Relaxed structures: Mg2Sc6O

Hydrostatic pressure was applied to Mg2Sc6O. The atoms and the lattice relaxed at each pressure.

Mg2Sc6O (Fm-3m), relaxed in LDA (our DFT code):
{"group": "Fm-3m", "cell": {"a": 8.881}, "sites": [["Mg", "8c", 0.25, 0.25, 0.25], ["O", "4a", 0, 0, 0], ["Sc", "24e", 0, 0, 0.245]]}

Mg2Sc6O (Fm-3m), relaxed in MS-B86bl (VASP):
{"group": "Fm-3m", "cell": {"a": 9.186}, "sites": [["Mg", "8c", 0.25, 0.25, 0.25], ["O", "4a", 0, 0, 0], ["Sc", "24e", 0, 0, 0.2453]]}

Mg2Sc6O (Fm-3m), at 1.5 GPa, relaxed in r2SCAN (our DFT code):
{"group": "Fm-3m", "cell": {"a": 9.03}, "sites": [["Mg", "8c", 0.25, 0.25, 0.25], ["O", "4a", 0, 0, 0], ["Sc", "24e", 0, 0, 0.2456]]}

Mg2Sc6O (Fm-3m), at 1.5 GPa, relaxed in PBEsol (VASP):
{"group": "Fm-3m", "cell": {"a": 8.943}, "sites": [["Mg", "8c", 0.25, 0.25, 0.25], ["O", "4a", 0, 0, 0], ["Sc", "24e", 0, 0, 0.2458]]}

Mg2Sc6O (Fm-3m), at 1.5 GPa, relaxed in LDA (our DFT code):
{"group": "Fm-3m", "cell": {"a": 8.821}, "sites": [["Mg", "8c", 0.25, 0.25, 0.25], ["O", "4a", 0, 0, 0], ["Sc", "24e", 0, 0, 0.2456]]}

Mg2Sc6O (Fm-3m), at 1.5 GPa, relaxed in MS-B86bl (VASP):
{"group": "Fm-3m", "cell": {"a": 9.116}, "sites": [["Mg", "8c", 0.25, 0.25, 0.25], ["O", "4a", 0, 0, 0], ["Sc", "24e", 0, 0, 0.2458]]}

Mg2Sc6O (Fm-3m), at 1.5 GPa, relaxed in HSE06 (our DFT code):
{"group": "Fm-3m", "cell": {"a": 9.038}, "sites": [["Mg", "8c", 0.25, 0.25, 0.25], ["O", "4a", 0, 0, 0], ["Sc", "24e", 0, 0, 0.2446]]}

Mg2Sc6O (Fm-3m), at 3 GPa, relaxed in r2SCAN (our DFT code):
{"group": "Fm-3m", "cell": {"a": 8.969}, "sites": [["Mg", "8c", 0.25, 0.25, 0.25], ["O", "4a", 0, 0, 0], ["Sc", "24e", 0, 0, 0.2461]]}

Mg2Sc6O (Fm-3m), at 3 GPa, relaxed in PBEsol (VASP):
{"group": "Fm-3m", "cell": {"a": 8.883}, "sites": [["Mg", "8c", 0.25, 0.25, 0.25], ["O", "4a", 0, 0, 0], ["Sc", "24e", 0, 0, 0.2464]]}

Mg2Sc6O (Fm-3m), at 3 GPa, relaxed in LDA (our DFT code):
{"group": "Fm-3m", "cell": {"a": 8.765}, "sites": [["Mg", "8c", 0.25, 0.25, 0.25], ["O", "4a", 0, 0, 0], ["Sc", "24e", 0, 0, 0.2462]]}

Mg2Sc6O (Fm-3m), at 3 GPa, relaxed in MS-B86bl (VASP):
{"group": "Fm-3m", "cell": {"a": 9.048}, "sites": [["Mg", "8c", 0.25, 0.25, 0.25], ["O", "4a", 0, 0, 0], ["Sc", "24e", 0, 0, 0.2464]]}

Mg2Sc6O (Fm-3m), at 3 GPa, relaxed in HSE06 (our DFT code):
{"group": "Fm-3m", "cell": {"a": 8.976}, "sites": [["Mg", "8c", 0.25, 0.25, 0.25], ["O", "4a", 0, 0, 0], ["Sc", "24e", 0, 0, 0.2452]]}

Mg2Sc6O (Fm-3m), at 4.5 GPa, relaxed in r2SCAN (our DFT code):
{"group": "Fm-3m", "cell": {"a": 8.913}, "sites": [["Mg", "8c", 0.25, 0.25, 0.25], ["O", "4a", 0, 0, 0], ["Sc", "24e", 0, 0, 0.2466]]}

Mg2Sc6O (Fm-3m), at 4.5 GPa, relaxed in PBEsol (VASP):
{"group": "Fm-3m", "cell": {"a": 8.828}, "sites": [["Mg", "8c", 0.25, 0.25, 0.25], ["O", "4a", 0, 0, 0], ["Sc", "24e", 0, 0, 0.2469]]}

Mg2Sc6O (Fm-3m), at 4.5 GPa, relaxed in LDA (our DFT code):
{"group": "Fm-3m", "cell": {"a": 8.713}, "sites": [["Mg", "8c", 0.25, 0.25, 0.25], ["O", "4a", 0, 0, 0], ["Sc", "24e", 0, 0, 0.2468]]}

Mg2Sc6O (Fm-3m), at 4.5 GPa, relaxed in MS-B86bl (VASP):
{"group": "Fm-3m", "cell": {"a": 8.982}, "sites": [["Mg", "8c", 0.25, 0.25, 0.25], ["O", "4a", 0, 0, 0], ["Sc", "24e", 0, 0, 0.2472]]}

Mg2Sc6O (Fm-3m), at 4.5 GPa, relaxed in HSE06 (our DFT code):
{"group": "Fm-3m", "cell": {"a": 8.92}, "sites": [["Mg", "8c", 0.25, 0.25, 0.25], ["O", "4a", 0, 0, 0], ["Sc", "24e", 0, 0, 0.2457]]}

Mg2Sc6O (Fm-3m), at 6 GPa, relaxed in r2SCAN (our DFT code):
{"group": "Fm-3m", "cell": {"a": 8.86}, "sites": [["Mg", "8c", 0.25, 0.25, 0.25], ["O", "4a", 0, 0, 0], ["Sc", "24e", 0, 0, 0.247]]}

Mg2Sc6O (Fm-3m), at 6 GPa, relaxed in PBEsol (VASP):
{"group": "Fm-3m", "cell": {"a": 8.777}, "sites": [["Mg", "8c", 0.25, 0.25, 0.25], ["O", "4a", 0, 0, 0], ["Sc", "24e", 0, 0, 0.2474]]}

Mg2Sc6O (Fm-3m), at 6 GPa, relaxed in LDA (our DFT code):
{"group": "Fm-3m", "cell": {"a": 8.664}, "sites": [["Mg", "8c", 0.25, 0.25, 0.25], ["O", "4a", 0, 0, 0], ["Sc", "24e", 0, 0, 0.2472]]}

Mg2Sc6O (Fm-3m), at 6 GPa, relaxed in MS-B86bl (VASP):
{"group": "Fm-3m", "cell": {"a": 8.922}, "sites": [["Mg", "8c", 0.25, 0.25, 0.25], ["O", "4a", 0, 0, 0], ["Sc", "24e", 0, 0, 0.2479]]}

Mg2Sc6O (Fm-3m), at 6 GPa, relaxed in HSE06 (our DFT code):
{"group": "Fm-3m", "cell": {"a": 8.867}, "sites": [["Mg", "8c", 0.25, 0.25, 0.25], ["O", "4a", 0, 0, 0], ["Sc", "24e", 0, 0, 0.2461]]}
